Computed properties of Ti3Ni3Ga2B (Amm2)

The starting structure is that of Ti6BSi2 (P-62m), with Si replaced by Ga and half of the Ti replaced by Ni in one ordered arrangement.

Method
PBEsol: plane-wave DFT (VASP), gave the structure
SevenNet-l3i5: machine-learned potential, relaxed for itself

Computing times, on virtual CPUs of a shared server
Method | k-points | One run
PBEsol (VASP) | 10×5×5 | 3.9 min on 4 CPUs
SevenNet-l3i5 | n/a | 1 s on 1 CPU
One run is the wall time to compute the 9-atom cell from scratch, at fixed geometry with those k-points, plus any analysis of its bands, orbitals and charges, which differs between methods.

A machine-learned potential finds that this structure, once disturbed, distorts and gains at least 14 meV per atom. The density of states is a broadened average over interpolated bands, and can be 20% or more from the value at the Fermi level itself. The properties listed below are for a state with no moment on Ni.

Properties
Method | Formation energy (eV/atom) | Volume per atom (Å³) | Bulk modulus (GPa) | Density of states at E_F (states/eV per atom)
PBEsol | −0.393 | 12.60 | n/a | 0.74
SevenNet-l3i5 | −0.384 | 13.07 | 146 | n/a

It has no band gap in PBEsol, and the states at the Fermi level are mainly Ti d and Ni d.

Stability
At 0 K, SevenNet-l3i5 finds it unstable, with imaginary vibration in a supercell of 18 atoms (down to 81i cm⁻¹).

Structure
data_Ti3Ni3Ga2B
_symmetry_space_group_name_H-M 'Amm2'
_symmetry_Int_Tables_number 38
_cell_length_a 2.983
_cell_length_b 11.493
_cell_length_c 6.613
_cell_angle_alpha 90
_cell_angle_beta 90
_cell_angle_gamma 90
loop_
_atom_site_label
_atom_site_fract_x
_atom_site_fract_y
_atom_site_fract_z
B1 0 0 0.0366
Ti1 0.5 0 0.7663
Ti2 0 0.3114 0.3119
Ni1 0.5 0.1168 0.1167
Ni2 0 0 0.3743
Ga1 0.5 0.1549 0.4828